Relaxed structures: HfRu2Ge

In HfRu2Ge, every Hf atom was replaced by Nb or Ta. Each began in the structure of HfRu2Ge, and the atoms and the lattice relaxed within its symmetry.

HfRu2Ge (Fm-3m), relaxed in optB88-vdW (VASP):
{"group": "Fm-3m", "cell": {"a": 6.264}, "sites": [["Ge", "4b", 0, 0, 0.5], ["Hf", "4a", 0, 0, 0], ["Ru", "8c", 0.25, 0.25, 0.25]]}

HfRu2Ge (Fm-3m), relaxed in r2SCAN+SOC (our DFT code):
{"group": "Fm-3m", "cell": {"a": 6.212}, "sites": [["Ge", "4b", 0, 0, 0.5], ["Hf", "4a", 0, 0, 0], ["Ru", "8c", 0.25, 0.25, 0.25]]}

HfRu2Ge (Fm-3m), relaxed in rev-vdW-DF2 (CP2K):
{"group": "Fm-3m", "cell": {"a": 6.251}, "sites": [["Ge", "4b", 0, 0, 0.5], ["Hf", "4a", 0, 0, 0], ["Ru", "8c", 0.25, 0.25, 0.25]]}

NbRu2Ge (Fm-3m), unstable to distortion according to a learned potential, relaxed in r2SCAN (our DFT code):
{"group": "Fm-3m", "cell": {"a": 6.164}, "sites": [["Ge", "4b", 0, 0, 0.5], ["Nb", "4a", 0, 0, 0], ["Ru", "8c", 0.25, 0.25, 0.25]]}

NbRu2Ge (Fm-3m), unstable to distortion according to a learned potential, relaxed in PBEsol (our DFT code):
{"group": "Fm-3m", "cell": {"a": 6.134}, "sites": [["Ge", "4b", 0, 0, 0.5], ["Nb", "4a", 0, 0, 0], ["Ru", "8c", 0.25, 0.25, 0.25]]}

NbRu2Ge (Fm-3m), unstable to distortion according to a learned potential, relaxed in optB88-vdW (VASP):
{"group": "Fm-3m", "cell": {"a": 6.227}, "sites": [["Ge", "4b", 0, 0, 0.5], ["Nb", "4a", 0, 0, 0], ["Ru", "8c", 0.25, 0.25, 0.25]]}

NbRu2Ge (Fm-3m), unstable to distortion according to a learned potential, relaxed in TM (VASP):
{"group": "Fm-3m", "cell": {"a": 6.155}, "sites": [["Ge", "4b", 0, 0, 0.5], ["Nb", "4a", 0, 0, 0], ["Ru", "8c", 0.25, 0.25, 0.25]]}

NbRu2Ge (Fm-3m), unstable to distortion according to a learned potential, relaxed in r2SCAN+SOC (our DFT code):
{"group": "Fm-3m", "cell": {"a": 6.165}, "sites": [["Ge", "4b", 0, 0, 0.5], ["Nb", "4a", 0, 0, 0], ["Ru", "8c", 0.25, 0.25, 0.25]]}

NbRu2Ge (Fm-3m), unstable to distortion according to a learned potential, relaxed in HSE06 (our DFT code):
{"group": "Fm-3m", "cell": {"a": 6.133}, "sites": [["Ge", "4b", 0, 0, 0.5], ["Nb", "4a", 0, 0, 0], ["Ru", "8c", 0.25, 0.25, 0.25]]}

NbRu2Ge (Fm-3m), unstable to distortion according to a learned potential, relaxed in rev-vdW-DF2 (CP2K):
{"group": "Fm-3m", "cell": {"a": 6.212}, "sites": [["Ge", "4b", 0, 0, 0.5], ["Nb", "4a", 0, 0, 0], ["Ru", "8c", 0.25, 0.25, 0.25]]}

TaRu2Ge (Fm-3m), unstable to distortion according to a learned potential, relaxed in r2SCAN (our DFT code) (doubtful):
{"group": "Fm-3m", "cell": {"a": 6.165}, "sites": [["Ge", "4b", 0, 0, 0.5], ["Ru", "8c", 0.25, 0.25, 0.25], ["Ta", "4a", 0, 0, 0]]}

TaRu2Ge (Fm-3m), unstable to distortion according to a learned potential, relaxed in PBEsol (our DFT code):
{"group": "Fm-3m", "cell": {"a": 6.142}, "sites": [["Ge", "4b", 0, 0, 0.5], ["Ru", "8c", 0.25, 0.25, 0.25], ["Ta", "4a", 0, 0, 0]]}

TaRu2Ge (Fm-3m), unstable to distortion according to a learned potential, relaxed in optB88-vdW (VASP):
{"group": "Fm-3m", "cell": {"a": 6.224}, "sites": [["Ge", "4b", 0, 0, 0.5], ["Ru", "8c", 0.25, 0.25, 0.25], ["Ta", "4a", 0, 0, 0]]}

TaRu2Ge (Fm-3m), unstable to distortion according to a learned potential, relaxed in TM (VASP):
{"group": "Fm-3m", "cell": {"a": 6.16}, "sites": [["Ge", "4b", 0, 0, 0.5], ["Ru", "8c", 0.25, 0.25, 0.25], ["Ta", "4a", 0, 0, 0]]}

TaRu2Ge (Fm-3m), unstable to distortion according to a learned potential, relaxed in r2SCAN+SOC (our DFT code):
{"group": "Fm-3m", "cell": {"a": 6.165}, "sites": [["Ge", "4b", 0, 0, 0.5], ["Ru", "8c", 0.25, 0.25, 0.25], ["Ta", "4a", 0, 0, 0]]}

TaRu2Ge (Fm-3m), unstable to distortion according to a learned potential, relaxed in HSE06 (our DFT code):
{"group": "Fm-3m", "cell": {"a": 6.14}, "sites": [["Ge", "4b", 0, 0, 0.5], ["Ru", "8c", 0.25, 0.25, 0.25], ["Ta", "4a", 0, 0, 0]]}

TaRu2Ge (Fm-3m), unstable to distortion according to a learned potential, relaxed in rev-vdW-DF2 (CP2K):
{"group": "Fm-3m", "cell": {"a": 6.206}, "sites": [["Ge", "4b", 0, 0, 0.5], ["Ru", "8c", 0.25, 0.25, 0.25], ["Ta", "4a", 0, 0, 0]]}

NbRu2Ge (Fm-3m), held on the lattice of HfRu2Ge, relaxed in r2SCAN (our DFT code):
{"group": "Fm-3m", "cell": {"a": 6.215}, "sites": [["Ge", "4b", 0, 0, 0.5], ["Nb", "4a", 0, 0, 0], ["Ru", "8c", 0.25, 0.25, 0.25]]}

NbRu2Ge (Fm-3m), held on the lattice of HfRu2Ge, relaxed in PBEsol (our DFT code):
{"group": "Fm-3m", "cell": {"a": 6.188}, "sites": [["Ge", "4b", 0, 0, 0.5], ["Nb", "4a", 0, 0, 0], ["Ru", "8c", 0.25, 0.25, 0.25]]}

NbRu2Ge (Fm-3m), held on the lattice of HfRu2Ge, relaxed in optB88-vdW (VASP):
{"group": "Fm-3m", "cell": {"a": 6.264}, "sites": [["Ge", "4b", 0, 0, 0.5], ["Nb", "4a", 0, 0, 0], ["Ru", "8c", 0.25, 0.25, 0.25]]}

NbRu2Ge (Fm-3m), held on the lattice of HfRu2Ge, relaxed in TM (VASP):
{"group": "Fm-3m", "cell": {"a": 6.198}, "sites": [["Ge", "4b", 0, 0, 0.5], ["Nb", "4a", 0, 0, 0], ["Ru", "8c", 0.25, 0.25, 0.25]]}

NbRu2Ge (Fm-3m), held on the lattice of HfRu2Ge, relaxed in r2SCAN+SOC (our DFT code):
{"group": "Fm-3m", "cell": {"a": 6.212}, "sites": [["Ge", "4b", 0, 0, 0.5], ["Nb", "4a", 0, 0, 0], ["Ru", "8c", 0.25, 0.25, 0.25]]}

NbRu2Ge (Fm-3m), held on the lattice of HfRu2Ge, relaxed in HSE06 (our DFT code):
{"group": "Fm-3m", "cell": {"a": 6.2}, "sites": [["Ge", "4b", 0, 0, 0.5], ["Nb", "4a", 0, 0, 0], ["Ru", "8c", 0.25, 0.25, 0.25]]}

NbRu2Ge (Fm-3m), held on the lattice of HfRu2Ge, relaxed in rev-vdW-DF2 (CP2K):
{"group": "Fm-3m", "cell": {"a": 6.251}, "sites": [["Ge", "4b", 0, 0, 0.5], ["Nb", "4a", 0, 0, 0], ["Ru", "8c", 0.25, 0.25, 0.25]]}
